Crystal record: GeVCSn (P3m1)

GeVCSn was built from GeSiCSn (P3m1; itself made from SiC by substitution) by replacing Si by Ta, then replacing Ta by V.

VASP relaxed the cell in PBEsol, with PBE PAW potentials (C, V_sv, Ge_d, Sn_d), a 520 eV cutoff, Gaussian smearing of 0.1 eV. A copy was also relaxed with the machine-learned potential PET-OMat-S.

Computing times, on virtual CPUs of a shared server
Method | k-points | One run
PBEsol (VASP) | 12×12×5 | 3.8 min on 1 CPU
PET-OMat-S | n/a | under 1 s on 1 CPU
One run is the wall time to compute the 4-atom cell from scratch, at fixed geometry with those k-points, plus any analysis of its bands, orbitals and charges, which differs between methods.

A machine-learned potential finds that this structure, once disturbed, distorts and gains at least 93 meV per atom. The density of states is a broadened average over interpolated bands, and can be 20% or more from the value at the Fermi level itself. The formation energy's elemental references include diamond-cubic C. Bulk GeVCSn was computed with parallel spins. At its relaxed geometry under PBEsol, one antiparallel start ends within 15 meV per magnetic atom, so the true order is left open.

data_GeVCSn
_symmetry_space_group_name_H-M 'P3m1'
_symmetry_Int_Tables_number 156
_cell_length_a 3.423
_cell_length_b 3.423
_cell_length_c 6.992
_cell_angle_alpha 90
_cell_angle_beta 90
_cell_angle_gamma 120
loop_
_atom_site_label
_atom_site_fract_x
_atom_site_fract_y
_atom_site_fract_z
C1 0.6667 0.3333 0.1486
V1 0.6667 0.3333 0.4215
Ge1 0.3333 0.6667 0.6473
Sn1 0.3333 0.6667 0.0327

Formation energy (eV/atom): PBEsol gives 0.695, PET-OMat-S gives 0.651
Spin moment per atom (μB): PBEsol gives 0.32
Volume per atom (Å³): PBEsol gives 17.74, PET-OMat-S gives 18.62
Bulk modulus (GPa): PET-OMat-S gives 65
Density of states at E_F (states/eV per atom): PBEsol gives 0.67

It has no band gap in PBEsol, and the states at the Fermi level are mainly V d.

At 0 K, PET-OMat-S finds it unstable, with imaginary vibration in a supercell of 32 atoms (down to 90i cm⁻¹). In PBEsol it is unstable against its elements.